Relaxed structures: C4H24Cl2N8NiO8S4

In C4H24Cl2N8NiO8S4, every S atom was replaced by Se or Te. Each began in the structure of C4H24Cl2N8NiO8S4, and the atoms and the lattice relaxed within its symmetry.

C4H24Cl2N8NiO8S4 (P-1), spin-polarized, relaxed in rVV10:
{"group": "P-1", "cell": {"a": 7.967, "b": 8.559, "c": 8.715, "alpha": 71.6, "beta": 75.43, "gamma": 63.76}, "sites": [["C", "2i", 0.2445, 0.2371, 0.3662], ["C", "2i", 0.2929, 0.4886, 0.655], ["Cl", "2i", 0.011, 0.7511, 0.2416], ["H", "2i", 0.1172, 0.2566, 0.4555], ["H", "2i", 0.1536, 0.8963, 0.3012], ["H", "2i", 0.1709, 0.4514, 0.6911], ["H", "2i", 0.1718, 0.6117, 0.0346], ["H", "2i", 0.1913, 0.8744, 0.7411], ["H", "2i", 0.1974, 0.168, 0.0236], ["H", "2i", 0.2169, 0.3275, 0.246], ["H", "2i", 0.2597, 0.6249, 0.5783], ["H", "2i", 0.3454, 0.7973, 0.8705], ["H", "2i", 0.3466, 0.9569, 0.0396], ["H", "2i", 0.3531, 0.2518, 0.4096], ["H", "2i", 0.4106, 0.3914, 0.593], ["N", "2i", 0.1764, 0.0134, 0.2507], ["N", "2i", 0.1888, 0.6492, 0.9082], ["N", "2i", 0.2102, 0.8175, 0.8618], ["N", "2i", 0.2102, 0.0383, 0.0763], ["Ni", "1a", 0, 0, 0], ["O", "2i", 0.3346, 0.8892, 0.5023], ["O", "2i", 0.3728, 0.3144, 0.9576], ["O", "2i", 0.4578, 0.4871, 0.2129], ["O", "2i", 0.4798, 0.0187, 0.7644], ["S", "2i", 0.3404, 0.0143, 0.3423], ["S", "2i", 0.3705, 0.4781, 0.834]]}

C4H24Cl2N8NiO8Se4 (P-1), held on the lattice of C4H24Cl2N8NiO8S4, spin-polarized, relaxed in rVV10:
{"group": "P-1", "cell": {"a": 7.968, "b": 8.558, "c": 8.717, "alpha": 71.61, "beta": 75.41, "gamma": 63.76}, "sites": [["C", "2i", 0.2307, 0.2605, 0.3708], ["C", "2i", 0.2965, 0.4752, 0.6328], ["Cl", "2i", 0.0054, 0.7496, 0.2415], ["H", "2i", 0.1283, 0.2635, 0.4818], ["H", "2i", 0.1604, 0.8846, 0.2978], ["H", "2i", 0.1607, 0.6141, 0.0369], ["H", "2i", 0.1676, 0.3344, 0.2579], ["H", "2i", 0.1827, 0.4265, 0.6712], ["H", "2i", 0.2032, 0.8704, 0.7452], ["H", "2i", 0.2157, 0.1501, 0.0191], ["H", "2i", 0.253, 0.6171, 0.5696], ["H", "2i", 0.3402, 0.7853, 0.8908], ["H", "2i", 0.3457, 0.2945, 0.3759], ["H", "2i", 0.3497, 0.9338, 0.0438], ["H", "2i", 0.4205, 0.3877, 0.5671], ["N", "2i", 0.1671, 0.657, 0.9106], ["N", "2i", 0.1686, 0.0086, 0.2467], ["N", "2i", 0.2069, 0.8141, 0.8686], ["N", "2i", 0.2154, 0.0247, 0.0747], ["Ni", "1a", 0, 0, 0], ["O", "2i", 0.3363, 0.8655, 0.5309], ["O", "2i", 0.3824, 0.2761, 0.9773], ["O", "2i", 0.4287, 0.5046, 0.208], ["O", "2i", 0.4402, 0.0367, 0.7537], ["Se", "2i", 0.3482, 0.0114, 0.3531], ["Se", "2i", 0.375, 0.4609, 0.8343]]}
